Relaxed structures: TiTaNb2N4

One point defect at a time was put into TiTaNb2N4: N vacancy (next to 1 Nb, 1 Ta and 4 Ti); Ti vacancy; Nb-on-Ti antisite. The perfect cell has 32 atoms. Its lattice was held, and the atoms relaxed.

TiTaNb2N4 (P4mm), relaxed in r2SCAN:
{"group": "P4mm", "cell": {"a": 3.059, "c": 8.924}, "sites": [["N", "1a", 0, 0, 0.4918], ["N", "1a", 0, 0, 0.9829], ["N", "1b", 0.5, 0.5, 0.2666], ["N", "1b", 0.5, 0.5, 0.756], ["Nb", "1a", 0, 0, 0.2433], ["Nb", "1b", 0.5, 0.5, 0.0199], ["Ta", "1a", 0, 0, 0.7324], ["Ti", "1b", 0.5, 0.5, 0.5071]]}

TiTaNb2N4 (P4mm), relaxed in PBEsol:
{"group": "P4mm", "cell": {"a": 3.049, "c": 8.806}, "sites": [["N", "1a", 0, 0, 0.4934], ["N", "1a", 0, 0, 0.9874], ["N", "1b", 0.5, 0.5, 0.2637], ["N", "1b", 0.5, 0.5, 0.7536], ["Nb", "1a", 0, 0, 0.2452], ["Nb", "1b", 0.5, 0.5, 0.0157], ["Ta", "1a", 0, 0, 0.7356], ["Ti", "1b", 0.5, 0.5, 0.5055]]}

TiTaNb2N4 (P4mm), relaxed in r2SCAN+SOC:
{"group": "P4mm", "cell": {"a": 3.059, "c": 8.925}, "sites": [["N", "1a", 0, 0, 0.4917], ["N", "1a", 0, 0, 0.9827], ["N", "1b", 0.5, 0.5, 0.2667], ["N", "1b", 0.5, 0.5, 0.7561], ["Nb", "1a", 0, 0, 0.2433], ["Nb", "1b", 0.5, 0.5, 0.0201], ["Ta", "1a", 0, 0, 0.7323], ["Ti", "1b", 0.5, 0.5, 0.5072]]}

A neutral N vacancy (next to 1 Nb, 1 Ta and 4 Ti) in TiTaNb2N4 (P4mm), 32-atom cell, relaxed in r2SCAN:
{"group": "I4mm", "cell": {"a": 6.118, "c": 17.848}, "sites": [["N", "2a", 0, 0, 0.0111], ["N", "2a", 0, 0, 0.5061], ["N", "2a", 0, 0, 0.7527], ["N", "4b", 0, 0.5, 0.0093], ["N", "4b", 0, 0.5, 0.2553], ["N", "8c", 0.2483, 0.2483, 0.366], ["N", "8c", 0.2494, 0.2494, 0.6222], ["Nb", "2a", 0, 0, 0.378], ["Nb", "2a", 0, 0, 0.8754], ["Nb", "4b", 0, 0.5, 0.3791], ["Nb", "8c", 0.2466, 0.2466, 0.99], ["Ta", "2a", 0, 0, 0.1359], ["Ta", "2a", 0, 0, 0.6316], ["Ta", "4b", 0, 0.5, 0.1339], ["Ti", "8c", 0.246, 0.246, 0.7468]]}

A neutral N vacancy (next to 1 Nb, 1 Ta and 4 Ti) in TiTaNb2N4 (P4mm), 32-atom cell, relaxed in PBEsol:
{"group": "I4mm", "cell": {"a": 6.099, "c": 17.612}, "sites": [["N", "2a", 0, 0, 0.0085], ["N", "2a", 0, 0, 0.5046], ["N", "2a", 0, 0, 0.7526], ["N", "4b", 0, 0.5, 0.0071], ["N", "4b", 0, 0.5, 0.2545], ["N", "8c", 0.2485, 0.2485, 0.3673], ["N", "8c", 0.2498, 0.2498, 0.6232], ["Nb", "2a", 0, 0, 0.3781], ["Nb", "2a", 0, 0, 0.8754], ["Nb", "4b", 0, 0.5, 0.378], ["Nb", "8c", 0.2478, 0.2478, 0.9919], ["Ta", "2a", 0, 0, 0.1333], ["Ta", "2a", 0, 0, 0.6305], ["Ta", "4b", 0, 0.5, 0.1327], ["Ti", "8c", 0.2443, 0.2443, 0.7473]]}

A neutral N vacancy (next to 1 Nb, 1 Ta and 4 Ti) in TiTaNb2N4 (P4mm), 32-atom cell, relaxed in r2SCAN+SOC:
{"group": "I4mm", "cell": {"a": 6.117, "c": 17.85}, "sites": [["N", "2a", 0, 0, 0.0115], ["N", "2a", 0, 0, 0.506], ["N", "2a", 0, 0, 0.7526], ["N", "4b", 0, 0.5, 0.0094], ["N", "4b", 0, 0.5, 0.2554], ["N", "8c", 0.2483, 0.2483, 0.366], ["N", "8c", 0.2495, 0.2495, 0.6222], ["Nb", "2a", 0, 0, 0.378], ["Nb", "2a", 0, 0, 0.8753], ["Nb", "4b", 0, 0.5, 0.3792], ["Nb", "8c", 0.2462, 0.2462, 0.9899], ["Ta", "2a", 0, 0, 0.1361], ["Ta", "2a", 0, 0, 0.6315], ["Ta", "4b", 0, 0.5, 0.134], ["Ti", "8c", 0.2459, 0.2459, 0.7468]]}

A neutral Ti vacancy in TiTaNb2N4 (P4mm), 32-atom cell, relaxed in r2SCAN:
{"group": "I4mm", "cell": {"a": 6.118, "c": 17.848}, "sites": [["N", "2a", 0, 0, 0.1187], ["N", "2a", 0, 0, 0.3726], ["N", "2a", 0, 0, 0.6182], ["N", "2a", 0, 0, 0.8797], ["N", "4b", 0, 0.5, 0.1159], ["N", "4b", 0, 0.5, 0.3729], ["N", "8c", 0.2413, 0.2413, 0.0014], ["N", "8c", 0.2495, 0.2495, 0.7581], ["Nb", "2a", 0, 0, 0.2373], ["Nb", "2a", 0, 0, 0.7418], ["Nb", "4b", 0, 0.5, 0.2396], ["Nb", "8c", 0.2427, 0.2427, 0.6249], ["Ta", "8c", 0.2436, 0.2436, 0.386], ["Ti", "2a", 0, 0, 0.0073], ["Ti", "4b", 0, 0.5, 0.4947]]}

A neutral Ti vacancy in TiTaNb2N4 (P4mm), 32-atom cell, relaxed in PBEsol:
{"group": "I4mm", "cell": {"a": 6.099, "c": 17.612}, "sites": [["N", "2a", 0, 0, 0.1191], ["N", "2a", 0, 0, 0.373], ["N", "2a", 0, 0, 0.6192], ["N", "2a", 0, 0, 0.8788], ["N", "4b", 0, 0.5, 0.1175], ["N", "4b", 0, 0.5, 0.3738], ["N", "8c", 0.2447, 0.2447, 0.0017], ["N", "8c", 0.2498, 0.2498, 0.2565], ["Nb", "2a", 0, 0, 0.2396], ["Nb", "2a", 0, 0, 0.7441], ["Nb", "4b", 0, 0.5, 0.2416], ["Nb", "8c", 0.2439, 0.2439, 0.6235], ["Ta", "8c", 0.2456, 0.2456, 0.3849], ["Ti", "2a", 0, 0, 0.0039], ["Ti", "4b", 0, 0.5, 0.4967]]}

A neutral Ti vacancy in TiTaNb2N4 (P4mm), 32-atom cell, relaxed in r2SCAN+SOC:
{"group": "I4mm", "cell": {"a": 6.117, "c": 17.85}, "sites": [["N", "2a", 0, 0, 0.1187], ["N", "2a", 0, 0, 0.3725], ["N", "2a", 0, 0, 0.6181], ["N", "2a", 0, 0, 0.8797], ["N", "4b", 0, 0.5, 0.1158], ["N", "4b", 0, 0.5, 0.3728], ["N", "8c", 0.2413, 0.2413, 0.0014], ["N", "8c", 0.2496, 0.2496, 0.7582], ["Nb", "2a", 0, 0, 0.2373], ["Nb", "2a", 0, 0, 0.7418], ["Nb", "4b", 0, 0.5, 0.2396], ["Nb", "8c", 0.2427, 0.2427, 0.6248], ["Ta", "8c", 0.2436, 0.2436, 0.3861], ["Ti", "2a", 0, 0, 0.0072], ["Ti", "4b", 0, 0.5, 0.4947]]}

A neutral Nb-on-Ti antisite in TiTaNb2N4 (P4mm), 32-atom cell, relaxed in r2SCAN:
{"group": "I4mm", "cell": {"a": 6.118, "c": 17.848}, "sites": [["N", "2a", 0, 0, 0.1156], ["N", "2a", 0, 0, 0.364], ["N", "2a", 0, 0, 0.6171], ["N", "2a", 0, 0, 0.8751], ["N", "4b", 0, 0.5, 0.1172], ["N", "4b", 0, 0.5, 0.3724], ["N", "8c", 0.2452, 0.2452, 0.0045], ["N", "8c", 0.2491, 0.2491, 0.7586], ["Nb", "2a", 0, 0, 0.2392], ["Nb", "2a", 0, 0, 0.4926], ["Nb", "2a", 0, 0, 0.7404], ["Nb", "4b", 0, 0.5, 0.241], ["Nb", "8c", 0.2482, 0.2482, 0.1296], ["Ta", "8c", 0.2451, 0.2451, 0.3834], ["Ti", "2a", 0, 0, 0.9978], ["Ti", "4b", 0, 0.5, 0.4963]]}

A neutral Nb-on-Ti antisite in TiTaNb2N4 (P4mm), 32-atom cell, relaxed in PBEsol:
{"group": "I4mm", "cell": {"a": 6.099, "c": 17.612}, "sites": [["N", "2a", 0, 0, 0.1168], ["N", "2a", 0, 0, 0.3663], ["N", "2a", 0, 0, 0.6185], ["N", "2a", 0, 0, 0.874], ["N", "4b", 0, 0.5, 0.1185], ["N", "4b", 0, 0.5, 0.3731], ["N", "8c", 0.2457, 0.2457, 0.0041], ["N", "8c", 0.2498, 0.2498, 0.7568], ["Nb", "2a", 0, 0, 0.2406], ["Nb", "2a", 0, 0, 0.494], ["Nb", "2a", 0, 0, 0.7422], ["Nb", "4b", 0, 0.5, 0.2428], ["Nb", "8c", 0.2487, 0.2487, 0.1286], ["Ta", "8c", 0.2477, 0.2477, 0.3822], ["Ti", "2a", 0, 0, 0.9976], ["Ti", "4b", 0, 0.5, 0.4972]]}

A neutral Nb-on-Ti antisite in TiTaNb2N4 (P4mm), 32-atom cell, relaxed in r2SCAN+SOC:
{"group": "I4mm", "cell": {"a": 6.117, "c": 17.85}, "sites": [["N", "2a", 0, 0, 0.1156], ["N", "2a", 0, 0, 0.364], ["N", "2a", 0, 0, 0.617], ["N", "2a", 0, 0, 0.8751], ["N", "4b", 0, 0.5, 0.1171], ["N", "4b", 0, 0.5, 0.3723], ["N", "8c", 0.2452, 0.2452, 0.0046], ["N", "8c", 0.2491, 0.2491, 0.7587], ["Nb", "2a", 0, 0, 0.2392], ["Nb", "2a", 0, 0, 0.4926], ["Nb", "2a", 0, 0, 0.7403], ["Nb", "4b", 0, 0.5, 0.2409], ["Nb", "8c", 0.2483, 0.2483, 0.1296], ["Ta", "8c", 0.2451, 0.2451, 0.3834], ["Ti", "2a", 0, 0, 0.9978], ["Ti", "4b", 0, 0.5, 0.4963]]}
